Trigonal CaMg2Hf9P3 from first principles

CaMg2Hf9P3 was modelled from MgTi3N (Pm-3m) by replacing Ti by Hf, then replacing 33.3% of the Mg by Ca in an ordered pattern, then replacing N by P.

Method
The geometry is from r2SCAN (VASP, 520 eV cutoff) under symmetry constraints. Single-point runs followed with the hybrid HSE06 (VASP). Values from PBEsol (VASP) follow a separate relaxation.

Computing times, on virtual CPUs of a shared Intel Xeon server
Method | k-points | One run
r2SCAN (VASP) | 6×6×4 | not given
r2SCAN (GPAW) | 6×6×4 | 15 min on 8 CPUs
PBEsol (VASP) | 6×6×4 | not given
v2-sregTM (VASP) | 6×6×4 | not given
SCAN (VASP) | 6×6×4 | not given
HSE06 (VASP) | 6×6×4 | not given
One run is the wall time to compute the 15-atom cell from scratch, at fixed geometry with those k-points, plus any analysis of its bands, orbitals and charges, which differs between methods. HSE06 (VASP) takes its exact exchange from every second k-point along each axis.

A machine-learned potential finds that this structure, once disturbed, distorts and gains at least 97 meV per atom. The formation energy's elemental references include orthorhombic P. HSE06 tends to make a metal's bands too wide and its moments too large, so a GGA is often nearer to measurement. The density of states is a broadened average over interpolated bands, and can be 20% or more from the value at the Fermi level itself. The k-mesh alone can make changes of about 3% in the density of states, so its trend here is hardly resolved.

Structure
The crystal is trigonal (P-3m1). Its primitive cell in fractional coordinates:
a, b, c = 6.879, 6.879, 8.402 Å; α, β, γ = 90°, 90°, 60°
P 0.3333 0.3333 0.8341
P 0.6667 0.6667 0.1659
P 0 0 0.5
Ca 0 0 0
Mg 0.3333 0.3333 0.324
Mg 0.6667 0.6667 0.676
Hf 0 0.5 0
Hf 0.3469 0.8265 0.3465
Hf 0.6531 0.1735 0.6535
Hf 0.5 0 0
Hf 0.8265 0.3469 0.3465
Hf 0.1735 0.6531 0.6535
Hf 0.1735 0.1735 0.6535
Hf 0.5 0.5 0
Hf 0.8265 0.8265 0.3465

Properties
Property | Method and value
Formation energy (eV/atom) | r2SCAN gives −0.225, PBEsol gives −0.195
Volume per atom (Å³) | r2SCAN gives 22.96, PBEsol gives 22.63
Density of states within 0.4 eV of E_F (states/eV per atom) | r2SCAN gives 0.60, HSE06 gives 0.49, PBEsol gives 0.67

It has no band gap in r2SCAN, and the states at the Fermi level are mainly Hf d. It has none in HSE06 either.

Stability
At 0 K, the machine-learned potential MACE-MPA-0 finds it unstable, with imaginary vibration in a supercell of 60 atoms (down to 30i cm⁻¹).